Relaxed structures: Li2SrCaMg2Si2N6

In Li2SrCaMg2Si2N6, every Li atom was replaced by Na, Cu or Ag. Each began in the structure of Li2SrCaMg2Si2N6, and the atoms and the lattice relaxed within its symmetry.

Li2SrCaMg2Si2N6 (C2), relaxed in HSE06 (VASP):
{"group": "C2", "cell": {"a": 5.636, "b": 9.902, "c": 6.042, "beta": 97.39}, "sites": [["Ca", "2a", 0, 0.8267, 0], ["Li", "4c", 0.1935, 0.9982, 0.415], ["Mg", "2b", 0, 0.2616, 0.5], ["Mg", "2b", 0, 0.7386, 0.5], ["N", "4c", 0.1882, 0.4933, 0.8939], ["N", "4c", 0.2356, 0.6437, 0.3144], ["N", "4c", 0.2441, 0.3569, 0.3173], ["Si", "4c", 0.1274, 0.499, 0.1802], ["Sr", "2a", 0, 0.1911, 0]]}

Na2SrCaMg2Si2N6 (C2), relaxed in PBEsol (VASP):
{"group": "C2", "cell": {"a": 5.66, "b": 9.801, "c": 6.454, "beta": 99.85}, "sites": [["Ca", "2a", 0, 0.8177, 0], ["Mg", "2b", 0, 0.2659, 0.5], ["Mg", "2b", 0, 0.7357, 0.5], ["N", "4c", 0.1929, 0.4913, 0.917], ["N", "4c", 0.2292, 0.6499, 0.3054], ["N", "4c", 0.2376, 0.3519, 0.3133], ["Na", "4c", 0.1609, 0.0005, 0.3858], ["Si", "4c", 0.1243, 0.4986, 0.179], ["Sr", "2a", 0, 0.1963, 0]]}

Na2SrCaMg2Si2N6 (C2), relaxed in r2SCAN (VASP):
{"group": "C2", "cell": {"a": 5.658, "b": 9.826, "c": 6.442, "beta": 99.91}, "sites": [["Ca", "2a", 0, 0.8168, 0], ["Mg", "2b", 0, 0.2655, 0.5], ["Mg", "2b", 0, 0.7363, 0.5], ["N", "4c", 0.1917, 0.4919, 0.9172], ["N", "4c", 0.2288, 0.6487, 0.307], ["N", "4c", 0.2373, 0.353, 0.3145], ["Na", "4c", 0.1589, 0.0005, 0.386], ["Si", "4c", 0.1241, 0.4986, 0.1793], ["Sr", "2a", 0, 0.196, 0]]}

Cu2SrCaMg2Si2N6 (C2), unstable to distortion according to a learned potential, relaxed in PBEsol (VASP):
{"group": "C2", "cell": {"a": 5.731, "b": 9.837, "c": 6.023, "beta": 96.52}, "sites": [["Ca", "2a", 0, 0.8292, 0], ["Cu", "4c", 0.2193, 0.9926, 0.4127], ["Mg", "2b", 0, 0.2555, 0.5], ["Mg", "2b", 0, 0.7418, 0.5], ["N", "4c", 0.1844, 0.4934, 0.8901], ["N", "4c", 0.2309, 0.6494, 0.3056], ["N", "4c", 0.2411, 0.3547, 0.3117], ["Si", "4c", 0.1276, 0.5007, 0.181], ["Sr", "2a", 0, 0.192, 0]]}

Cu2SrCaMg2Si2N6 (C2), unstable to distortion according to a learned potential, relaxed in r2SCAN (VASP):
{"group": "C2", "cell": {"a": 5.749, "b": 9.847, "c": 6.059, "beta": 96.99}, "sites": [["Ca", "2a", 0, 0.8272, 0], ["Cu", "4c", 0.2241, 0.991, 0.41], ["Mg", "2b", 0, 0.254, 0.5], ["Mg", "2b", 0, 0.7434, 0.5], ["N", "4c", 0.183, 0.4941, 0.8934], ["N", "4c", 0.2278, 0.6497, 0.3056], ["N", "4c", 0.2384, 0.3558, 0.3133], ["Si", "4c", 0.1272, 0.5011, 0.1809], ["Sr", "2a", 0, 0.1919, 0]]}

Ag2SrCaMg2Si2N6 (C2), relaxed in PBEsol (VASP):
{"group": "C2", "cell": {"a": 5.754, "b": 9.802, "c": 6.36, "beta": 98.88}, "sites": [["Ag", "4c", 0.1923, 0.9995, 0.3936], ["Ca", "2a", 0, 0.8222, 0], ["Mg", "2b", 0, 0.2605, 0.5], ["Mg", "2b", 0, 0.7389, 0.5], ["N", "4c", 0.1836, 0.4902, 0.9084], ["N", "4c", 0.2244, 0.6534, 0.2966], ["N", "4c", 0.2356, 0.3496, 0.3058], ["Si", "4c", 0.1282, 0.4992, 0.1795], ["Sr", "2a", 0, 0.1944, 0]]}

Ag2SrCaMg2Si2N6 (C2), relaxed in r2SCAN (VASP):
{"group": "C2", "cell": {"a": 5.769, "b": 9.813, "c": 6.412, "beta": 99.3}, "sites": [["Ag", "4c", 0.1925, 0.9998, 0.391], ["Ca", "2a", 0, 0.8203, 0], ["Mg", "2b", 0, 0.2595, 0.5], ["Mg", "2b", 0, 0.7405, 0.5], ["N", "4c", 0.1832, 0.4907, 0.9123], ["N", "4c", 0.2214, 0.6526, 0.2979], ["N", "4c", 0.2322, 0.3505, 0.3076], ["Si", "4c", 0.1266, 0.4991, 0.1793], ["Sr", "2a", 0, 0.1942, 0]]}
